Relaxed structures: HfTiSnS6

In HfTiSnS6, one Hf atom in 4 was replaced by Sc, Zr or Bi. All runs used one cell of 36 atoms, in which the atoms and the lattice relaxed.

HfTiSnS6 (R3), relaxed in r2SCAN+rVV10:
{"group": "R3", "cell": {"a": 6.205, "c": 17.652}, "sites": [["Hf", "3a", 0, 0, 0.3329], ["S", "9b", 0.0015, 0.321, 0.9187], ["S", "9b", 0.0022, 0.6808, 0.0813], ["Sn", "3a", 0, 0, 0.6667], ["Ti", "3a", 0, 0, 0.0004]]}

HfTiSnS6 (R3), relaxed in HSE06+D3(BJ):
{"group": "R3", "cell": {"a": 6.129, "c": 17.021}, "sites": [["Hf", "3a", 0, 0, 0.667], ["S", "9b", 0.0138, 0.3471, 0.751], ["S", "9b", 0.0155, 0.6684, 0.5824], ["Sn", "3a", 0, 0, 0.3328], ["Ti", "3a", 0, 0, 0.0003]]}

Sc substituting for Hf in HfTiSnS6 (R3), 1 in 4, relaxed in r2SCAN+D3(BJ):
{"group": "R3", "cell": {"a": 12.45, "c": 17.178}, "sites": [["Hf", "9b", 0.0014, 0.5007, 0.3332], ["S", "9b", 0.0071, 0.3349, 0.2501], ["S", "9b", 0.0072, 0.8319, 0.2503], ["S", "9b", 0.0077, 0.1752, 0.4161], ["S", "9b", 0.0077, 0.6724, 0.4165], ["S", "9b", 0.1605, 0.1601, 0.9179], ["S", "9b", 0.1607, 0.0007, 0.0825], ["S", "9b", 0.1661, 0.4932, 0.4159], ["S", "9b", 0.1661, 0.6726, 0.2506], ["Sc", "3a", 0, 0, 0.333], ["Sn", "3a", 0, 0, 0.6666], ["Sn", "9b", 0.1677, 0.8322, 0.0003], ["Ti", "3a", 0, 0, 0.0004], ["Ti", "9b", 0.0041, 0.502, 0.9999]]}

Sc substituting for Hf in HfTiSnS6 (R3), 1 in 4, relaxed in rVV10:
{"group": "R3", "cell": {"a": 12.629, "c": 17.156}, "sites": [["Hf", "9b", 0.0017, 0.5008, 0.3332], ["S", "9b", 0.0088, 0.3365, 0.2487], ["S", "9b", 0.009, 0.8339, 0.2489], ["S", "9b", 0.009, 0.1749, 0.4174], ["S", "9b", 0.0093, 0.6727, 0.4178], ["S", "9b", 0.1604, 0.1586, 0.9166], ["S", "9b", 0.1607, 0.0019, 0.0839], ["S", "9b", 0.1647, 0.4917, 0.4173], ["S", "9b", 0.1647, 0.6727, 0.2493], ["Sc", "3a", 0, 0, 0.3329], ["Sn", "3a", 0, 0, 0.6666], ["Sn", "9b", 0.1679, 0.8321, 0.9998], ["Ti", "3a", 0, 0, 0.0011], ["Ti", "9b", 0.0047, 0.5025, 0.0001]]}

Sc substituting for Hf in HfTiSnS6 (R3), 1 in 4, relaxed in r2SCAN+rVV10:
{"group": "R3", "cell": {"a": 12.461, "c": 17.227}, "sites": [["Hf", "9b", 0.0014, 0.5007, 0.3333], ["S", "9b", 0.0071, 0.335, 0.2502], ["S", "9b", 0.0073, 0.8319, 0.2505], ["S", "9b", 0.0076, 0.1752, 0.416], ["S", "9b", 0.0077, 0.6724, 0.4164], ["S", "9b", 0.1606, 0.16, 0.918], ["S", "9b", 0.1607, 0.0007, 0.0824], ["S", "9b", 0.166, 0.6726, 0.2507], ["S", "9b", 0.1661, 0.4932, 0.4158], ["Sc", "3a", 0, 0, 0.333], ["Sn", "3a", 0, 0, 0.6665], ["Sn", "9b", 0.1677, 0.8322, 0.0002], ["Ti", "3a", 0, 0, 0.0004], ["Ti", "9b", 0.0041, 0.502, 0.9999]]}

Sc substituting for Hf in HfTiSnS6 (R3), 1 in 4, relaxed in HSE06+D3(BJ):
{"group": "R3", "cell": {"a": 12.304, "c": 16.637}, "sites": [["Hf", "9b", 0.0006, 0.5002, 0.3333], ["S", "9b", 0.0003, 0.8404, 0.9149], ["S", "9b", 0.0072, 0.3342, 0.2474], ["S", "9b", 0.0073, 0.8315, 0.2479], ["S", "9b", 0.008, 0.1751, 0.419], ["S", "9b", 0.0086, 0.6733, 0.4194], ["S", "9b", 0.1598, 0.0002, 0.0854], ["S", "9b", 0.1663, 0.6733, 0.2476], ["S", "9b", 0.1666, 0.4928, 0.4183], ["Sc", "3a", 0, 0, 0.3326], ["Sn", "3a", 0, 0, 0.666], ["Sn", "9b", 0.1675, 0.8319, 0.0008], ["Ti", "3a", 0, 0, 0.0001], ["Ti", "9b", 0.0038, 0.5015, 0.9998]]}

Zr substituting for Hf in HfTiSnS6 (R3), 1 in 4, relaxed in r2SCAN+D3(BJ):
{"group": "R3", "cell": {"a": 12.411, "c": 17.583}, "sites": [["Hf", "9b", 0.0002, 0.5001, 0.3332], ["S", "9b", 0.0065, 0.3339, 0.2519], ["S", "9b", 0.0071, 0.6727, 0.4148], ["S", "9b", 0.0072, 0.8327, 0.2515], ["S", "9b", 0.0077, 0.1746, 0.4152], ["S", "9b", 0.1606, 0.0013, 0.0815], ["S", "9b", 0.1606, 0.1598, 0.9185], ["S", "9b", 0.1657, 0.4931, 0.4147], ["S", "9b", 0.1661, 0.6727, 0.2519], ["Sn", "3a", 0, 0, 0.6669], ["Sn", "9b", 0.0004, 0.5002, 0.667], ["Ti", "3a", 0, 0, 0.9998], ["Ti", "9b", 0.1666, 0.3334, 0.3332], ["Zr", "3a", 0, 0, 0.3331]]}

Zr substituting for Hf in HfTiSnS6 (R3), 1 in 4, relaxed in rVV10:
{"group": "R3", "cell": {"a": 12.588, "c": 17.499}, "sites": [["Hf", "9b", 0.0004, 0.5002, 0.3331], ["S", "9b", 0.0081, 0.3353, 0.2502], ["S", "9b", 0.0084, 0.6727, 0.4165], ["S", "9b", 0.0089, 0.8345, 0.2499], ["S", "9b", 0.0092, 0.1744, 0.4169], ["S", "9b", 0.1605, 0.0027, 0.0831], ["S", "9b", 0.1606, 0.1583, 0.9168], ["S", "9b", 0.1644, 0.4916, 0.4164], ["S", "9b", 0.1647, 0.6729, 0.2502], ["Sn", "3a", 0, 0, 0.6666], ["Sn", "9b", 0.0005, 0.5002, 0.6669], ["Ti", "3a", 0, 0, 0.9999], ["Ti", "9b", 0.0005, 0.5001, 0.0003], ["Zr", "3a", 0, 0, 0.333]]}

Zr substituting for Hf in HfTiSnS6 (R3), 1 in 4, relaxed in r2SCAN+rVV10:
{"group": "R3", "cell": {"a": 12.422, "c": 17.644}, "sites": [["Hf", "9b", 0.0002, 0.5001, 0.3331], ["S", "9b", 0.0065, 0.3339, 0.252], ["S", "9b", 0.007, 0.6727, 0.4146], ["S", "9b", 0.0073, 0.8327, 0.2517], ["S", "9b", 0.0077, 0.1746, 0.415], ["S", "9b", 0.1606, 0.0013, 0.0813], ["S", "9b", 0.1607, 0.1598, 0.9187], ["S", "9b", 0.1657, 0.4931, 0.4146], ["S", "9b", 0.1661, 0.6726, 0.252], ["Sn", "3a", 0, 0, 0.6669], ["Sn", "9b", 0.0004, 0.5002, 0.667], ["Ti", "3a", 0, 0, 0.9999], ["Ti", "9b", 0.1667, 0.3334, 0.3333], ["Zr", "3a", 0, 0, 0.3331]]}

Zr substituting for Hf in HfTiSnS6 (R3), 1 in 4, relaxed in HSE06+D3(BJ):
{"group": "R3", "cell": {"a": 12.265, "c": 17.011}, "sites": [["Hf", "9b", 0.0002, 0.5001, 0.333], ["S", "9b", 0.0002, 0.3402, 0.9157], ["S", "9b", 0.0074, 0.8326, 0.2487], ["S", "9b", 0.0076, 0.6735, 0.4177], ["S", "9b", 0.0083, 0.1748, 0.4179], ["S", "9b", 0.1598, 0.1597, 0.9157], ["S", "9b", 0.1598, 0.0011, 0.0844], ["S", "9b", 0.1659, 0.4924, 0.4176], ["S", "9b", 0.1668, 0.6736, 0.249], ["Sn", "3a", 0, 0, 0.6672], ["Sn", "9b", 0.0002, 0.5001, 0.6673], ["Ti", "3a", 0, 0, 0.9997], ["Ti", "9b", 0.0002, 0.5001, 0.9997], ["Zr", "3a", 0, 0, 0.333]]}

Bi substituting for Hf in HfTiSnS6 (R3), 1 in 4, relaxed in r2SCAN+D3(BJ):
{"group": "R3", "cell": {"a": 12.497, "c": 17.511}, "sites": [["Bi", "3a", 0, 0, 0.3326], ["Hf", "9b", 0.1675, 0.8324, 0.6668], ["S", "9b", 0.0067, 0.8228, 0.2503], ["S", "9b", 0.0071, 0.3355, 0.2518], ["S", "9b", 0.0072, 0.1831, 0.4157], ["S", "9b", 0.0082, 0.6724, 0.4148], ["S", "9b", 0.1601, 0.1583, 0.9187], ["S", "9b", 0.1603, 0.002, 0.082], ["S", "9b", 0.1656, 0.4943, 0.4151], ["S", "9b", 0.1662, 0.6708, 0.2517], ["Sn", "3a", 0, 0, 0.6674], ["Sn", "9b", 0.002, 0.5012, 0.6671], ["Ti", "3a", 0, 0, 0.0004], ["Ti", "9b", 0.1704, 0.341, 0.3325]]}

Bi substituting for Hf in HfTiSnS6 (R3), 1 in 4, relaxed in rVV10:
{"group": "R3", "cell": {"a": 12.761, "c": 17.102}, "sites": [["Bi", "3a", 0, 0, 0.3324], ["Hf", "9b", 0.0012, 0.5007, 0.3334], ["S", "9b", 0.0081, 0.3375, 0.2489], ["S", "9b", 0.0086, 0.188, 0.4183], ["S", "9b", 0.0092, 0.82, 0.2467], ["S", "9b", 0.01, 0.6729, 0.4173], ["S", "9b", 0.1599, 0.1558, 0.9171], ["S", "9b", 0.1614, 0.005, 0.0848], ["S", "9b", 0.1652, 0.4933, 0.4172], ["S", "9b", 0.1661, 0.6713, 0.2496], ["Sn", "3a", 0, 0, 0.6678], ["Sn", "9b", 0.0029, 0.5017, 0.6664], ["Ti", "3a", 0, 0, 0.0034], ["Ti", "9b", 0.1676, 0.8311, 0.3323]]}

Bi substituting for Hf in HfTiSnS6 (R3), 1 in 4, relaxed in r2SCAN+rVV10:
{"group": "R3", "cell": {"a": 12.507, "c": 17.565}, "sites": [["Bi", "3a", 0, 0, 0.3327], ["Hf", "9b", 0.1675, 0.8324, 0.6669], ["S", "9b", 0.0067, 0.8228, 0.2504], ["S", "9b", 0.0071, 0.3355, 0.2519], ["S", "9b", 0.0072, 0.1832, 0.4156], ["S", "9b", 0.0083, 0.6724, 0.4147], ["S", "9b", 0.1602, 0.1584, 0.9188], ["S", "9b", 0.1603, 0.002, 0.0818], ["S", "9b", 0.1656, 0.4942, 0.415], ["S", "9b", 0.1662, 0.6708, 0.2518], ["Sn", "3a", 0, 0, 0.6675], ["Sn", "9b", 0.002, 0.5012, 0.6671], ["Ti", "3a", 0, 0, 0.0003], ["Ti", "9b", 0.1704, 0.341, 0.3325]]}
